Relaxed structures: Ag2GeS3

Films of Ag2GeS3 with (100) faces were cut to different thicknesses. Each has the bulk's composition, and bare surfaces. Indices refer to the conventional cell of the ordered crystal (Imm2). The in-plane lattice was held at the bulk's, and all atoms relaxed.

The (100) surface of Ag2GeS3 (Imm2), 3.8 Å film, relaxed in HSE06 (VASP):
12
Lattice="11.8196 0 0 0 6.0772 0 0 0 14.9037" pbc="T T F"
S 4.091 1.864 6.24
S 7.728 1.864 6.24
S 0 1.463 6.779
Ge 5.91 2.755 6.923
Ag 2.075 2.814 7.332
Ag 9.745 2.814 7.332
Ag 3.835 5.853 7.571
Ag 7.985 5.853 7.571
Ge 0 5.794 7.98
S 5.91 4.501 8.125
S 1.819 4.902 8.664
S 10.001 4.902 8.664

The (100) surface of Ag2GeS3 (Imm2), 3.8 Å film, relaxed in PBEsol (GPAW):
12
Lattice="11.6368 0 0 0 5.8411 0 0 0 14.9037" pbc="T T F"
S 3.975 1.753 6.157
S 7.662 1.753 6.157
S 0 1.462 6.773
Ge 5.818 2.644 6.875
Ag 2.081 2.717 7.317
Ag 9.556 2.717 7.317
Ag 3.738 5.638 7.587
Ag 7.899 5.638 7.587
Ge 0 5.564 8.029
S 5.818 4.383 8.131
S 1.844 4.674 8.746
S 9.793 4.674 8.746

The (100) surface of Ag2GeS3 (Imm2), 3.8 Å film, relaxed in r2SCAN (VASP):
12
Lattice="11.737 0 0 0 6.0328 0 0 0 14.9037" pbc="T T F"
S 4.039 1.834 6.187
S 7.698 1.834 6.187
S 0 1.476 6.847
Ge 5.868 2.73 6.87
Ag 2.103 2.801 7.359
Ag 9.634 2.801 7.359
Ag 3.765 5.818 7.544
Ag 7.972 5.818 7.544
Ge 0 5.746 8.034
S 5.868 4.492 8.057
S 1.829 4.85 8.717
S 9.908 4.85 8.717

The (100) surface of Ag2GeS3 (Imm2), 5.7 Å film, relaxed in HSE06 (VASP):
18
Lattice="11.8196 0 0 0 6.0772 0 0 0 16.8073" pbc="T T F"
S 4.043 1.684 6.147
S 7.776 1.684 6.147
S 0 1.199 6.495
Ge 5.91 2.41 6.803
Ag 1.762 2.891 6.925
Ag 10.058 2.891 6.925
Ge 0 0.071 8.404
Ag 3.59 0.678 8.404
Ag 8.23 0.678 8.404
S 5.91 3.972 8.404
S 1.878 4.903 8.404
S 9.941 4.903 8.404
Ag 1.762 2.891 9.882
Ag 10.058 2.891 9.882
Ge 5.91 2.41 10.004
S 0 1.199 10.312
S 4.043 1.684 10.661
S 7.776 1.684 10.661

The (100) surface of Ag2GeS3 (Imm2), 5.7 Å film, relaxed in PBEsol (GPAW):
18
Lattice="11.6368 0 0 0 5.8411 0 0 0 16.8073" pbc="T T F"
S 3.944 1.572 6.144
S 7.693 1.572 6.144
S 0 1.211 6.469
Ge 5.818 2.347 6.862
Ag 1.857 2.723 6.963
Ag 9.78 2.723 6.963
Ge 0 0.096 8.404
Ag 3.667 0.664 8.404
Ag 7.97 0.664 8.404
S 5.818 4.008 8.404
S 1.914 4.708 8.404
S 9.723 4.708 8.404
Ag 1.857 2.723 9.844
Ag 9.78 2.723 9.844
Ge 5.818 2.347 9.945
S 0 1.211 10.338
S 3.944 1.572 10.664
S 7.693 1.572 10.664

The (100) surface of Ag2GeS3 (Imm2), 5.7 Å film, relaxed in r2SCAN (VASP):
18
Lattice="11.737 0 0 0 6.0328 0 0 0 16.8073" pbc="T T F"
S 4.001 1.682 6.143
S 7.736 1.682 6.143
S 0 1.149 6.476
Ge 5.868 2.434 6.804
Ag 1.733 2.835 6.96
Ag 10.004 2.835 6.96
Ge 0 0.037 8.404
Ag 3.558 0.726 8.404
Ag 8.179 0.726 8.404
S 5.868 4.011 8.404
S 1.9 4.848 8.404
S 9.837 4.848 8.404
Ag 1.733 2.835 9.847
Ag 10.004 2.835 9.847
Ge 5.868 2.434 10.003
S 0 1.149 10.332
S 4.001 1.682 10.664
S 7.736 1.682 10.664

The (100) surface of Ag2GeS3 (Imm2), 7.6 Å film, relaxed in HSE06 (VASP):
24
Lattice="11.8196 0 0 0 6.0772 0 0 0 18.711" pbc="T T F"
S 4.126 1.719 6.115
S 7.693 1.719 6.115
S 0 1.266 6.586
Ge 5.91 2.502 6.948
Ag 1.984 2.698 6.991
Ag 9.835 2.698 6.991
Ag 3.731 0.465 8.278
Ag 8.089 0.465 8.278
S 1.88 4.801 8.299
S 9.94 4.801 8.299
Ge 0 5.966 8.258
S 5.91 4.126 8.441
S 0 1.088 10.27
S 4.03 1.762 10.412
S 7.79 1.762 10.412
Ag 2.179 3.504 10.433
Ag 9.64 3.504 10.433
Ge 5.91 2.927 10.453
Ag 3.925 5.737 11.72
Ag 7.894 5.737 11.72
Ge 0 5.541 11.763
S 5.91 4.304 12.125
S 1.783 4.757 12.596
S 10.036 4.757 12.596

The (100) surface of Ag2GeS3 (Imm2), 7.6 Å film, relaxed in PBEsol (GPAW):
24
Lattice="11.6368 0 0 0 5.8411 0 0 0 18.711" pbc="T T F"
S 4.015 1.585 6.149
S 7.622 1.585 6.149
S 0 1.327 6.509
Ge 5.818 2.314 7.084
Ag 2.014 2.572 7.112
Ag 9.623 2.572 7.112
Ge 0 5.829 8.225
Ag 3.952 0.352 8.323
Ag 7.685 0.352 8.323
S 1.907 4.659 8.332
S 9.729 4.659 8.332
S 5.818 4.131 8.451
S 0 1.21 10.26
S 3.911 1.738 10.379
S 7.726 1.738 10.379
Ag 1.867 3.273 10.388
Ag 9.77 3.273 10.388
Ge 5.818 2.908 10.486
Ge 0 5.235 11.627
Ag 3.804 5.493 11.599
Ag 7.833 5.493 11.599
S 5.818 4.248 12.202
S 1.803 4.505 12.562
S 9.833 4.505 12.562

The (100) surface of Ag2GeS3 (Imm2), 7.6 Å film, relaxed in r2SCAN (VASP):
24
Lattice="11.737 0 0 0 6.0328 0 0 0 18.711" pbc="T T F"
S 4.078 1.676 6.139
S 7.659 1.676 6.139
S 0 1.307 6.577
Ge 5.868 2.465 6.976
Ag 2.008 2.644 7.115
Ag 9.729 2.644 7.115
Ge 0 5.965 8.248
Ag 3.814 0.43 8.326
Ag 7.923 0.43 8.326
S 1.886 4.795 8.29
S 9.851 4.795 8.29
S 5.868 4.154 8.429
S 0 1.138 10.282
S 3.983 1.779 10.421
S 7.754 1.779 10.421
Ag 2.055 3.447 10.385
Ag 9.682 3.447 10.385
Ge 5.868 2.949 10.463
Ag 3.861 5.661 11.596
Ag 7.876 5.661 11.596
Ge 0 5.482 11.735
S 5.868 4.323 12.134
S 1.791 4.693 12.572
S 9.946 4.693 12.572
